Relaxed structures: Ge2SSe3

In Ge2SSe3, every Ge atom was replaced by Zr, Sn or Hf. Each began in the structure of Ge2SSe3, and the atoms and the lattice relaxed within its symmetry.

Ge2SSe3 (Cm), relaxed in r2SCAN+D3(BJ):
{"group": "Cm", "cell": {"a": 11.028, "b": 6.06, "c": 6.155, "beta": 123.73}, "sites": [["Ge", "4b", 0.4999, 0.2524, 0.001], ["S", "2a", 0.3768, 0.5, 0.0765], ["Se", "2a", 0.1276, 0.5, 0.3512], ["Se", "2a", 0.133, 0, 0.913], ["Se", "2a", 0.3667, 0, 0.6525]]}

Zr2SSe3 (Cm), relaxed in r2SCAN+D3(BJ):
{"group": "Cm", "cell": {"a": 8.137, "b": 6.24, "c": 6.25, "beta": 130.55}, "sites": [["S", "2a", 0.1755, 0.5, 0.8489], ["Se", "2a", 0.1522, 0, 0.5008], ["Se", "2a", 0.3418, 0, 0.1816], ["Se", "2a", 0.3513, 0.5, 0.5019], ["Zr", "4b", 0.494, 0.2501, 0.9858]]}

Zr2SSe3 (started in Cm), relaxed in rVV10 (doubtful: it relaxed to a cell whose proportions differ from the given one's by over 8%):
{"group": "Fmm2", "cell": {"a": 6.346, "b": 8.318, "c": 9.599}, "sites": [["S", "4a", 0, 0, 0.3222], ["Se", "4a", 0, 0, 0.6585], ["Se", "8c", 0, 0.1543, 0.9976], ["Zr", "8b", 0.25, 0.25, 0.2577]]}

Sn2SSe3 (Cm), unstable to distortion according to a learned potential, relaxed in r2SCAN+D3(BJ):
{"group": "Cm", "cell": {"a": 11.121, "b": 6.597, "c": 6.352, "beta": 124.27}, "sites": [["S", "2a", 0.1323, 0, 0.9219], ["Se", "2a", 0.1386, 0.5, 0.3645], ["Se", "2a", 0.3598, 0.5, 0.0904], ["Se", "2a", 0.3658, 0, 0.6314], ["Sn", "4b", 0.4998, 0.2514, 0.9983]]}

Sn2SSe3 (Cm), unstable to distortion according to a learned potential, relaxed in rVV10:
{"group": "Cm", "cell": {"a": 11.166, "b": 6.697, "c": 6.107, "beta": 122.84}, "sites": [["S", "2a", 0.1326, 0, 0.9092], ["Se", "2a", 0.1417, 0.5, 0.3809], ["Se", "2a", 0.3596, 0.5, 0.1065], ["Se", "2a", 0.3631, 0, 0.6131], ["Sn", "4b", 0.4995, 0.2514, 0.9975]]}

Hf2SSe3 (Fmm2), relaxed in rVV10:
{"group": "Fmm2", "cell": {"a": 6.275, "b": 8.424, "c": 9.412}, "sites": [["Hf", "8b", 0.25, 0.25, 0.2585], ["S", "4a", 0, 0, 0.3203], ["Se", "4a", 0, 0, 0.6601], ["Se", "8c", 0, 0.1604, 0.997]]}

Sn2SSe3 (Cm), held on the lattice of Ge2SSe3, relaxed in r2SCAN+D3(BJ):
{"group": "Cm", "cell": {"a": 11.023, "b": 6.061, "c": 6.166, "beta": 123.77}, "sites": [["S", "2a", 0.3609, 0.5, 0.0853], ["Se", "2a", 0.1416, 0.5, 0.3929], ["Se", "2a", 0.1459, 0, 0.9002], ["Se", "2a", 0.3545, 0, 0.6123], ["Sn", "4b", 0.0005, 0.2495, 0.0023]]}

Sn2SSe3 (Cm), held on the lattice of Ge2SSe3, relaxed in rVV10:
{"group": "Cm", "cell": {"a": 11.014, "b": 6.165, "c": 6.019, "beta": 123.02}, "sites": [["S", "2a", 0.1412, 0, 0.9064], ["Se", "2a", 0.1489, 0.5, 0.4026], ["Se", "2a", 0.3526, 0.5, 0.1124], ["Se", "2a", 0.3551, 0, 0.59], ["Sn", "4b", 0.4992, 0.2504, 0.9966]]}
